Crystal record: Hf5Au (P4/mmm)

Hf5Au was derived from Ti5Pd (P4/mmm) by replacing Ti by Hf, then replacing Pd by Au.

How was it computed?
r2SCAN: meta-GGA DFT (our DFT code), gave the structure
HSE06: hybrid DFT (our DFT code), relaxed for itself
PBEsol: plane-wave DFT (our DFT code), relaxed for itself
PBEsol+SOC: all-electron DFT (FLEUR), at the r2SCAN geometry

Computing times, on virtual CPUs of a shared AMD EPYC server
Method | k-points | One run
r2SCAN (our DFT code) | 13×13×3 | 53 s on 1 CPU
r2SCAN (GPAW) | 13×13×3 | not given
PBEsol (our DFT code) | 13×13×3 | 41 s on 1 CPU
PBEsol+SOC (FLEUR) | 13×13×3 | not given
r2SCAN (our DFT code, second run) | 13×13×3 | 34 s on 1 CPU
HSE06 (our DFT code) | 11×11×3 | 35 s on 8 CPUs
One run is the wall time to compute the 6-atom cell from scratch, at fixed geometry with those k-points, plus any analysis of its bands, orbitals and charges, which differs between methods.

HSE06 tends to make a metal's bands too wide and its moments too large, so a GGA is often nearer to measurement. The density of states is a broadened average over interpolated bands, and can be 20% or more from the value at the Fermi level itself.

Where are the atoms?
Tetragonal, P4/mmm (No. 123), with a = 3.179 Å, c = 12.680 Å
Hf 1a (0, 0, 0), 2g (0, 0, 0.3479), 2h (1/2, 1/2, 0.1786)
Au 1d (1/2, 1/2, 1/2)

What is known of its stability?
At 0 K, r2SCAN finds no imaginary vibration at the zone centre.

What does the calculation predict?
Property | Method and value
Formation energy (eV/atom) | r2SCAN gives −0.177, HSE06 gives −0.153, PBEsol gives −0.184
Volume per atom (Å³) | r2SCAN gives 21.36, HSE06 gives 21.77, PBEsol gives 20.65
Bulk modulus (GPa) | PBEsol gives 120
Density of states at E_F (states/eV per atom) | r2SCAN gives 0.96, HSE06 gives 0.72, PBEsol gives 1.02, PBEsol+SOC gives 1.08
Shear modulus (GPa) | PBEsol gives 54
Debye temperature from elasticity (K) | PBEsol gives 234
Highest phonon at Γ (cm⁻¹) | r2SCAN gives 148, HSE06 gives 149, PBEsol gives 146

It has no band gap in r2SCAN, and the states at the Fermi level are mainly Hf d. It has none in HSE06 either.